Crystal record: CuMn3Ag2 (Pm)

This crystal was derived from RhCo3Ag2 (Amm2; itself made from Co by substitution) by replacing Co by Mn, then replacing Rh by Cu.

How was it computed?
We optimised the atoms and lattice with plane-wave PBEsol, keeping the symmetry. We then ran the hybrid HISS on the result. For comparison we relaxed it with the hybrid HSE06 and r2SCAN.

Computing times, on virtual CPUs of a shared AMD EPYC server
Method | k-points | One run
PBEsol | 8×9×9 | 3 min on 2 CPUs
r2SCAN | 8×9×9 | 2.7 min on 2 CPUs
HISS | 7×7×7 | 4.3 min on 8 CPUs
HSE06 | 7×7×7 | 3.6 min on 16 CPUs
PBEsol+DMFT (w2dynamics) | 8×8×8 | not given
One run is the wall time to compute the 6-atom cell from scratch, at fixed geometry with those k-points, plus any analysis of its bands, orbitals and charges, which differs between methods. DMFT's k-points and times are for primitive cells, which can have fewer atoms, and one run covers its bands and all the iterations of its loop.

The formation energy's elemental references include antiferromagnetic fcc Mn. HSE06 tends to make a metal's bands too wide and its moments too large, so a GGA is often nearer to measurement. HISS tends to make a metal's bands too wide and its moments too large, so a GGA is often nearer to measurement. HISS is a doubly range-separated hybrid on PBE, with exact exchange only at middle range. The density of states is a broadened average over interpolated bands, and can be 20% or more from the value at the Fermi level itself. Bulk CuMn3Ag2 was computed with one antiparallel order, which can lower its symmetry. At its relaxed geometry under PBEsol, the parallel order ends about 310 meV per magnetic atom higher, and no other order was tried.

What does the calculation predict?
Formation energy (eV/atom): PBEsol gives 0.306, HSE06 gives −0.011, r2SCAN gives 0.037
Spin moment per atom (μB): PBEsol gives 0.64, HSE06 gives 0.68, r2SCAN gives 0.66, HISS gives 0.65
Volume per atom (Å³): PBEsol gives 14.17, HSE06 gives 16.38, r2SCAN gives 15.31
Density of states at E_F (states/eV per atom): PBEsol gives 0.56, HSE06 gives 0.32, r2SCAN gives 0.42, HISS gives 0.28

It has no band gap in PBEsol, and the states at the Fermi level are mainly Mn d. It has none in HISS or HSE06 either. Dynamical mean-field theory (PBEsol+DMFT in w2dynamics; U = 6 eV and J = 0.76 eV on Mn d) describes the paramagnet at 600 K. Such results depend on U and J. The paramagnet is a bad metal, in which d electrons of Mn scatter too strongly to form quasiparticles, so it has no mass enhancement. It has unscreened d moments of up to 3.6 μB.

What is known of its stability?
The machine-learned potential PET-OMat-S relaxes the crystal into a higher symmetry, or very nearly so. In PBEsol it is unstable against its elements.

Where are the atoms?
The crystal is monoclinic (Pm). Its primitive cell in POSCAR format:
CuMn3Ag2
1.0
4.4757 0 0
0 4.0566 2.4142
0 -3.9929 2.3066
Mn Cu Ag
3 1 2
Direct
0 0.0012 0.3623
0 0.3094 0.0214
0.5 0.0045 0.966
0 0.6743 0.7001
0.5 0.3397 0.6419
0.5 0.6709 0.3084